Relaxed structures: AlP

Biaxial strain was applied to AlP in the (0001) plane. Positive strain is tensile. The atoms and the rest of the lattice relaxed, so that the only stress is the imposed one.

AlP (P63mc), relaxed in AM05 (ABINIT):
{"group": "P6_3mc", "cell": {"a": 3.862, "c": 6.335}, "sites": [["Al", "2b", "1/3", "2/3", 0.9999], ["P", "2b", "1/3", "2/3", 0.3749]]}

AlP (P63mc), -1.6% biaxial strain in the (0001) plane, relaxed in r2SCAN (VASP):
{"group": "P6_3mc", "cell": {"a": 3.8, "c": 6.395}, "sites": [["Al", "2b", "1/3", "2/3", 0.0019], ["P", "2b", "1/3", "2/3", 0.3729]]}

AlP (P63mc), -1.6% biaxial strain in the (0001) plane, relaxed in PBEsol (Quantum ESPRESSO):
{"group": "P6_3mc", "cell": {"a": 3.797, "c": 6.392}, "sites": [["Al", "2b", "1/3", "2/3", 0.002], ["P", "2b", "1/3", "2/3", 0.3728]]}

AlP (P63mc), -1.6% biaxial strain in the (0001) plane, relaxed in AM05 (ABINIT):
{"group": "P6_3mc", "cell": {"a": 3.8, "c": 6.389}, "sites": [["Al", "2b", "1/3", "2/3", 0.0019], ["P", "2b", "1/3", "2/3", 0.3729]]}

AlP (P63mc), -0.8% biaxial strain in the (0001) plane, relaxed in r2SCAN (VASP):
{"group": "P6_3mc", "cell": {"a": 3.831, "c": 6.37}, "sites": [["Al", "2b", "1/3", "2/3", 0.001], ["P", "2b", "1/3", "2/3", 0.3738]]}

AlP (P63mc), -0.8% biaxial strain in the (0001) plane, relaxed in PBEsol (Quantum ESPRESSO):
{"group": "P6_3mc", "cell": {"a": 3.828, "c": 6.364}, "sites": [["Al", "2b", "1/3", "2/3", 0.001], ["P", "2b", "1/3", "2/3", 0.3738]]}

AlP (P63mc), -0.8% biaxial strain in the (0001) plane, relaxed in AM05 (ABINIT):
{"group": "P6_3mc", "cell": {"a": 3.831, "c": 6.362}, "sites": [["Al", "2b", "1/3", "2/3", 0.0009], ["P", "2b", "1/3", "2/3", 0.3739]]}

AlP (P63mc), +0.8% biaxial strain in the (0001) plane, relaxed in r2SCAN (VASP):
{"group": "P6_3mc", "cell": {"a": 3.893, "c": 6.323}, "sites": [["Al", "2b", "1/3", "2/3", 0.9992], ["P", "2b", "1/3", "2/3", 0.3756]]}

AlP (P63mc), +0.8% biaxial strain in the (0001) plane, relaxed in PBEsol (Quantum ESPRESSO):
{"group": "P6_3mc", "cell": {"a": 3.89, "c": 6.31}, "sites": [["Al", "2b", "1/3", "2/3", 0.999], ["P", "2b", "1/3", "2/3", 0.3757]]}

AlP (P63mc), +0.8% biaxial strain in the (0001) plane, relaxed in AM05 (ABINIT):
{"group": "P6_3mc", "cell": {"a": 3.893, "c": 6.309}, "sites": [["Al", "2b", "1/3", "2/3", 0.9989], ["P", "2b", "1/3", "2/3", 0.3759]]}

AlP (P63mc), +1.6% biaxial strain in the (0001) plane, relaxed in r2SCAN (VASP):
{"group": "P6_3mc", "cell": {"a": 3.924, "c": 6.3}, "sites": [["Al", "2b", "1/3", "2/3", 0.9984], ["P", "2b", "1/3", "2/3", 0.3764]]}

AlP (P63mc), +1.6% biaxial strain in the (0001) plane, relaxed in PBEsol (Quantum ESPRESSO):
{"group": "P6_3mc", "cell": {"a": 3.921, "c": 6.284}, "sites": [["Al", "2b", "1/3", "2/3", 0.9981], ["P", "2b", "1/3", "2/3", 0.3767]]}

AlP (P63mc), +1.6% biaxial strain in the (0001) plane, relaxed in AM05 (ABINIT):
{"group": "P6_3mc", "cell": {"a": 3.924, "c": 6.284}, "sites": [["Al", "2b", "1/3", "2/3", 0.998], ["P", "2b", "1/3", "2/3", 0.3768]]}

AlP (P63mc), +1.6% biaxial strain in the (0001) plane, other dimensions held, relaxed in r2SCAN (VASP):
{"group": "P6_3mc", "cell": {"a": 3.924, "c": 6.346}, "sites": [["Al", "2b", "1/3", "2/3", 0.999], ["P", "2b", "1/3", "2/3", 0.3758]]}

AlP (P63mc), +1.6% biaxial strain in the (0001) plane, other dimensions held, relaxed in PBEsol (Quantum ESPRESSO):
{"group": "P6_3mc", "cell": {"a": 3.921, "c": 6.337}, "sites": [["Al", "2b", "1/3", "2/3", 0.9988], ["P", "2b", "1/3", "2/3", 0.376]]}

AlP (P63mc), +1.6% biaxial strain in the (0001) plane, other dimensions held, relaxed in AM05 (ABINIT):
{"group": "P6_3mc", "cell": {"a": 3.924, "c": 6.335}, "sites": [["Al", "2b", "1/3", "2/3", 0.9987], ["P", "2b", "1/3", "2/3", 0.3761]]}
